Relaxed structures: Hf2S

In Hf2S, one Hf atom in 16 was replaced by Cu or Re. All runs used one cell of 24 atoms, in which the atoms and the lattice relaxed.

Cu substituting for Hf in Hf2S (P63/mmc), 1 in 16, relaxed in r2SCAN:
{"group": "P3m1", "cell": {"a": 6.73, "c": 11.772}, "sites": [["Cu", "1a", 0, 0, 0.0682], ["Hf", "1a", 0, 0, 0.3993], ["Hf", "1c", "2/3", "1/3", 0.6018], ["Hf", "1c", "2/3", "1/3", 0.8981], ["Hf", "3d", 0.1645, 0.329, 0.9025], ["Hf", "3d", 0.1669, 0.3337, 0.6008], ["Hf", "3d", 0.5014, 0.0029, 0.401], ["Hf", "3d", 0.5039, 0.0079, 0.1], ["S", "1b", "1/3", "2/3", 0.2485], ["S", "1b", "1/3", "2/3", 0.7521], ["S", "3d", 0.3311, 0.1655, 0.7512], ["S", "3d", 0.3351, 0.1676, 0.2552]]}

Cu substituting for Hf in Hf2S (P63/mmc), 1 in 16, relaxed in PBEsol:
{"group": "P3m1", "cell": {"a": 6.651, "c": 11.688}, "sites": [["Cu", "1a", 0, 0, 0.0743], ["Hf", "1a", 0, 0, 0.3993], ["Hf", "1c", "2/3", "1/3", 0.6025], ["Hf", "1c", "2/3", "1/3", 0.8966], ["Hf", "3d", 0.1642, 0.3285, 0.9019], ["Hf", "3d", 0.167, 0.334, 0.6017], ["Hf", "3d", 0.5013, 0.0025, 0.3996], ["Hf", "3d", 0.5047, 0.0094, 0.1008], ["S", "1b", "1/3", "2/3", 0.2477], ["S", "1b", "1/3", "2/3", 0.7526], ["S", "3d", 0.3307, 0.1654, 0.7513], ["S", "3d", 0.3335, 0.1668, 0.2538]]}

Cu substituting for Hf in Hf2S (P63/mmc), 1 in 16, relaxed in HSE06:
{"group": "P3m1", "cell": {"a": 6.727, "c": 11.799}, "sites": [["Cu", "1a", 0, 0, 0.0735], ["Hf", "1a", 0, 0, 0.3991], ["Hf", "1c", "2/3", "1/3", 0.6017], ["Hf", "1c", "2/3", "1/3", 0.8975], ["Hf", "3d", 0.1639, 0.3278, 0.9019], ["Hf", "3d", 0.1669, 0.3338, 0.6008], ["Hf", "3d", 0.5015, 0.003, 0.4008], ["Hf", "3d", 0.5038, 0.0076, 0.0997], ["S", "1b", "1/3", "2/3", 0.2485], ["S", "1b", "1/3", "2/3", 0.7521], ["S", "3d", 0.3311, 0.1655, 0.7508], ["S", "3d", 0.3354, 0.1677, 0.2552]]}

Re substituting for Hf in Hf2S (P63/mmc), 1 in 16, relaxed in r2SCAN:
{"group": "P3m1", "cell": {"a": 6.723, "c": 11.859}, "sites": [["Hf", "1a", 0, 0, 0.3989], ["Hf", "1c", "2/3", "1/3", 0.6019], ["Hf", "1c", "2/3", "1/3", 0.9037], ["Hf", "3d", 0.1659, 0.3317, 0.903], ["Hf", "3d", 0.1664, 0.3327, 0.5998], ["Hf", "3d", 0.5017, 0.0034, 0.4027], ["Hf", "3d", 0.5028, 0.0056, 0.1034], ["Re", "1a", 0, 0, 0.0503], ["S", "1b", "1/3", "2/3", 0.2492], ["S", "1b", "1/3", "2/3", 0.7454], ["S", "3d", 0.3345, 0.1672, 0.7508], ["S", "3d", 0.338, 0.169, 0.2572]]}

Re substituting for Hf in Hf2S (P63/mmc), 1 in 16, relaxed in PBEsol:
{"group": "P3m1", "cell": {"a": 6.644, "c": 11.764}, "sites": [["Hf", "1a", 0, 0, 0.3986], ["Hf", "1c", "2/3", "1/3", 0.6027], ["Hf", "1c", "2/3", "1/3", 0.9023], ["Hf", "3d", 0.1653, 0.3306, 0.9026], ["Hf", "3d", 0.1665, 0.333, 0.6007], ["Hf", "3d", 0.5016, 0.0032, 0.4014], ["Hf", "3d", 0.5027, 0.0055, 0.104], ["Re", "1a", 0, 0, 0.0555], ["S", "1b", "1/3", "2/3", 0.2496], ["S", "1b", "1/3", "2/3", 0.7471], ["S", "3d", 0.3343, 0.1672, 0.751], ["S", "3d", 0.3361, 0.1681, 0.2551]]}

Re substituting for Hf in Hf2S (P63/mmc), 1 in 16, relaxed in HSE06:
{"group": "P3m1", "cell": {"a": 6.717, "c": 11.885}, "sites": [["Hf", "1a", 0, 0, 0.3986], ["Hf", "1c", "2/3", "1/3", 0.6021], ["Hf", "1c", "2/3", "1/3", 0.9035], ["Hf", "3d", 0.1659, 0.3318, 0.9026], ["Hf", "3d", 0.1664, 0.3327, 0.6001], ["Hf", "3d", 0.5018, 0.0036, 0.4027], ["Hf", "3d", 0.5026, 0.0052, 0.1036], ["Re", "1a", 0, 0, 0.0497], ["S", "1b", "1/3", "2/3", 0.2494], ["S", "1b", "1/3", "2/3", 0.7456], ["S", "3d", 0.3345, 0.1673, 0.7507], ["S", "3d", 0.3383, 0.1692, 0.2574]]}

Re substituting for Hf in Hf2S (P63/mmc), 1 in 16, relaxed in HSE12s:
{"group": "P3m1", "cell": {"a": 6.722, "c": 11.883}, "sites": [["Hf", "1a", 0, 0, 0.3982], ["Hf", "1c", "2/3", "1/3", 0.6026], ["Hf", "1c", "2/3", "1/3", 0.903], ["Hf", "3d", 0.1658, 0.3316, 0.9024], ["Hf", "3d", 0.1663, 0.3327, 0.6005], ["Hf", "3d", 0.5018, 0.0035, 0.4023], ["Hf", "3d", 0.5025, 0.0051, 0.1039], ["Re", "1a", 0, 0, 0.0494], ["S", "1b", "1/3", "2/3", 0.2495], ["S", "1b", "1/3", "2/3", 0.7459], ["S", "3d", 0.3345, 0.1673, 0.7507], ["S", "3d", 0.3385, 0.1693, 0.2574]]}
